Relaxed structures: K2PdC2

One point defect at a time was put into K2PdC2: C vacancy; K interstitial; H interstitial. The perfect cell has 30 atoms. Its lattice was held, and the atoms relaxed.

K2PdC2 (P-3m1), relaxed in PBE (VASP):
{"group": "P-3m1", "cell": {"a": 5.196, "c": 5.277}, "sites": [["C", "2c", 0, 0, 0.3796], ["K", "2d", "1/3", "2/3", 0.2798], ["Pd", "1a", 0, 0, 0]]}

A neutral C vacancy in K2PdC2 (P-3m1), 30-atom cell, spin-polarized, relaxed in PBE (VASP):
{"group": "P31m", "cell": {"a": 8.999, "c": 10.554}, "sites": [["C", "1a", 0, 0, 0.2182], ["C", "1a", 0, 0, 0.6938], ["C", "1a", 0, 0, 0.8155], ["C", "2b", "1/3", "2/3", 0.1857], ["C", "2b", "1/3", "2/3", 0.3061], ["C", "2b", "1/3", "2/3", 0.6856], ["C", "2b", "1/3", "2/3", 0.806], ["K", "3c", 0, 0.3371, 0.6385], ["K", "3c", 0, 0.3391, 0.1405], ["K", "3c", 0, 0.6705, 0.8637], ["K", "3c", 0, 0.6763, 0.3525], ["Pd", "1a", 0, 0, 0.0274], ["Pd", "1a", 0, 0, 0.4994], ["Pd", "2b", "1/3", "2/3", 0.4955], ["Pd", "2b", "1/3", "2/3", 0.9959]]}

A neutral K interstitial in K2PdC2 (P-3m1), 30-atom cell, relaxed in PBE (VASP):
31
Lattice="0 8.9992 0 -7.7935 -4.4996 0 0 0 10.5537" pbc="T T T"
K -5.184 5.992 1.16
K -5.183 2.716 1.585
K -0.228 3.131 1.584
K -2.345 7.631 1.585
C -5.183 -0.156 1.959
C -7.652 4.567 1.959
C -2.714 4.567 1.958
C -5.183 -0.119 3.235
C -7.684 4.548 3.235
C -2.682 4.548 3.234
K -7.781 1.493 3.941
K -2.585 1.492 3.941
K -5.183 5.992 4.351
Pd -5.183 -0.047 5.242
Pd -7.746 4.512 5.242
Pd -2.62 4.513 5.241
K -5.183 2.863 6.816
K -0.1 3.057 6.815
K -2.473 7.557 6.816
C -5.183 -0.046 7.237
C -7.747 4.512 7.237
C -2.619 4.512 7.236
K -5.183 5.992 8.395
C -5.183 -0.045 8.511
C -7.748 4.511 8.511
C -2.618 4.511 8.51
K -7.781 1.493 9.122
K -2.585 1.493 9.122
Pd -5.183 -0.105 10.505
Pd -7.697 4.541 10.505
Pd -2.67 4.542 10.504

A neutral H interstitial in K2PdC2 (P-3m1), 30-atom cell, spin-polarized, relaxed in PBE (VASP):
31
Lattice="0 8.9992 0 -7.7935 -4.4996 0 0 0 10.5537" pbc="T T T"
Pd -2.679 4.547 0.181
H -4.098 5.365 0.476
K -7.693 -1.558 1.533
K -2.671 -1.463 1.468
K -5.264 3.045 1.468
C -0.058 -0.016 1.989
C -5.211 0.058 1.989
C -2.495 4.44 2.182
C -5.205 0.007 3.259
C -0.011 0.005 3.259
C -2.543 4.468 3.449
K -2.612 1.505 3.782
K -5.145 5.97 3.777
K -0.011 6.009 3.782
Pd -7.788 -4.477 5.261
Pd -5.212 -0.016 5.261
Pd -2.611 4.507 5.444
K -0.04 3.023 6.72
K -2.599 -1.448 6.764
K -5.241 2.975 6.764
C -5.226 0.008 7.265
C -0.022 0.022 7.265
C -2.663 4.537 7.446
C -0.065 0.004 8.534
C -5.232 0.054 8.534
C -2.658 4.534 8.716
K -5.301 -2.939 8.892
K -2.626 1.535 9.103
K -0.045 6.007 9.103
Pd -0.079 -0.008 10.537
Pd -5.228 0.072 10.537
